Computed properties of Ba2AlNi3Ge4 (C222)

This crystal was derived from BaAl2Ge2 (I4/mmm) by replacing 75% of the Al by Ni in an ordered pattern.

How was it computed?
PBEsol: plane-wave DFT, gave the structure
PET-OMat-S: machine-learned potential, relaxed for itself
r2SCAN: meta-GGA DFT, relaxed for itself

Computing times, on virtual CPUs of a shared AMD EPYC server
Method | k-points | One run
PBEsol | 8×7×8 | 2.4 min on 1 CPU
r2SCAN | 8×7×8 | 2.6 min on 1 CPU
PET-OMat-S | n/a | under 1 s on 1 CPU
One run is the wall time to compute the 10-atom cell from scratch, at fixed geometry with those k-points, plus any analysis of its bands, orbitals and charges, which differs between methods.

The properties listed below are for a state with no moment on Ni. The density of states is a broadened average over interpolated bands, and can be 20% or more from the value at the Fermi level itself.

What does the calculation predict?
Method | Formation energy (eV/atom) | Volume per atom (Å³) | Density of states within 0.4 eV of E_F (states/eV per atom)
PBEsol | −0.467 | 19.72 | 0.60
PET-OMat-S | −0.424 | 20.88 | n/a
r2SCAN | −0.455 | 20.80 | 0.55

It has no band gap in PBEsol, and the states at the Fermi level are mainly Ni d and Ge p.

What is known of its stability?
At 0 K, PBEsol finds it unstable, with imaginary vibration at the zone centre (down to 38i cm⁻¹).

Where are the atoms?
The crystal is orthorhombic (C222). Its primitive cell in extended XYZ format, in Å:
10
Lattice="4.2092 4.2092 0 -4.1572 4.1572 0 -2.1046 -2.1046 5.6355" pbc="T T T"
Ni 0.013 2.092 2.818
Ni -4.17 2.066 2.818
Ni -2.092 -0.013 2.818
Al -2.066 4.17 2.818
Ge 0.14 4.171 4.02
Ge -0.114 0.013 4.02
Ge 2.092 2.218 1.615
Ge -2.066 1.965 1.615
Ba -4.137 4.137 0
Ba 0.006 4.204 0